Computed properties of BeAg2PbTe3Se (P1)

BeAg2PbTe3Se was modelled from BeAg2SnSe4 (I-4) by replacing 75% of the Se by Te in an ordered pattern, then replacing Sn by Pb.

The geometry is from r2SCAN (our DFT code, 500 eV cutoff). Values from PBEsol (our DFT code) and the machine-learned potential PET-OMAD-S follow a separate relaxation.

Computing times, on virtual CPUs of a shared AMD EPYC server
Method | k-points | One run
r2SCAN (our DFT code) | 7×7×9 | 3.9 min on 4 CPUs
PBEsol (our DFT code) | 7×7×9 | 3.8 min on 2 CPUs
SCAN+rVV10 (VASP) | 7×7×9 | not given
HSE06 (our DFT code) | 7×7×9 | 2.8 min on 16 CPUs
PET-OMAD-S | n/a | under 1 s on 1 CPU
One run is the wall time to compute the 8-atom cell from scratch, at fixed geometry with those k-points, plus any analysis of its bands, orbitals and charges, which differs between methods.

The density of states is a broadened average over interpolated bands, and can be 20% or more from the value at the Fermi level itself.

The crystal is triclinic (P1). Its primitive cell in extended XYZ format, in Å:
8
Lattice="-3.0617 3.1512 5.9861 3.1669 -3.1549 6.0456 3.0689 3.162 -5.9883" pbc="T T T"
Be -0.052 0.108 6.097
Te 4.496 1.733 1.359
Te 1.629 1.79 -1.289
Te 1.541 1.353 4.71
Se -1.312 1.461 7.313
Ag 0.041 6.253 0.032
Ag 3.12 -0.107 2.936
Pb 0.118 3.195 2.987

At 0 K, r2SCAN finds no imaginary vibration at the zone centre.

Property | r2SCAN | PBEsol | PET-OMAD-S
Formation energy (eV/atom) | −0.236 | −0.126 | −0.116
Volume per atom (Å³) | 29.60 | 28.60 | 28.71
Bulk modulus (GPa) | n/a | n/a | 45
Density of states at E_F (states/eV per atom) | 0.10 | 0.18 | n/a
Highest phonon at Γ (cm⁻¹) | 463 | 476 | 469

It has no band gap in r2SCAN.